Crystal record: Ba2Cu2AsSb (Pmma)

This crystal was modelled from Ca2Cu2AsSb (P-6m2) by rearranging the As and Sb atoms into a pattern of space group Pmma, then replacing Ca by Ba.

How was it computed?
VASP relaxed the cell in r2SCAN, with PBE PAW potentials (Cu, As, Sb, Ba_sv_GW), a 520 eV cutoff, Gaussian smearing of 0.1 eV. A copy was also relaxed with PBEsol (VASP) and the machine-learned potential PET-OMat-S.

Computing times, on virtual CPUs of a shared AMD EPYC server
Method | k-points | One run
r2SCAN (VASP) | 4×8×5 | not given
r2SCAN (GPAW) | 4×8×5 | 14 min on 8 CPUs
PBEsol (VASP) | 4×8×5 | not given
rMS-RPBEl (VASP) | 4×8×5 | not given
PET-OMat-S | n/a | under 1 s on 1 CPU
One run is the wall time to compute the 12-atom cell from scratch, at fixed geometry with those k-points, plus any analysis of its bands, orbitals and charges, which differs between methods.

The density of states is a broadened average over interpolated bands, and can be 20% or more from the value at the Fermi level itself.

Where are the atoms?
{"space_group": "Pmma (No. 51)", "abc_angstrom": [9.451, 4.465, 7.746], "angles": [90, 90, 90], "sites": [["Ba", "2a", 0, 0, 0], ["Ba", "2d", 0, 0.5, 0.5], ["Cu", "2f", 0.25, 0.5, 0.181], ["Cu", "2e", 0.25, 0, 0.6502], ["As", "2e", 0.25, 0, 0.3325], ["Sb", "2f", 0.75, 0.5, 0.1666]]}

What does the calculation predict?
Property | r2SCAN | PBEsol | PET-OMat-S
Formation energy (eV/atom) | −0.864 | −0.728 | −0.703
Volume per atom (Å³) | 27.24 | 26.20 | 27.67
Bulk modulus (GPa) | n/a | n/a | 49
Density of states within 0.4 eV of E_F (states/eV per atom) | 0.15 | 0.22 | n/a

It has no band gap in r2SCAN, and the states at the Fermi level are mainly Cu d, Cu p and Ba d.

What is known of its stability?
At 0 K, PET-OMat-S finds no imaginary vibration in a supercell of 24 atoms.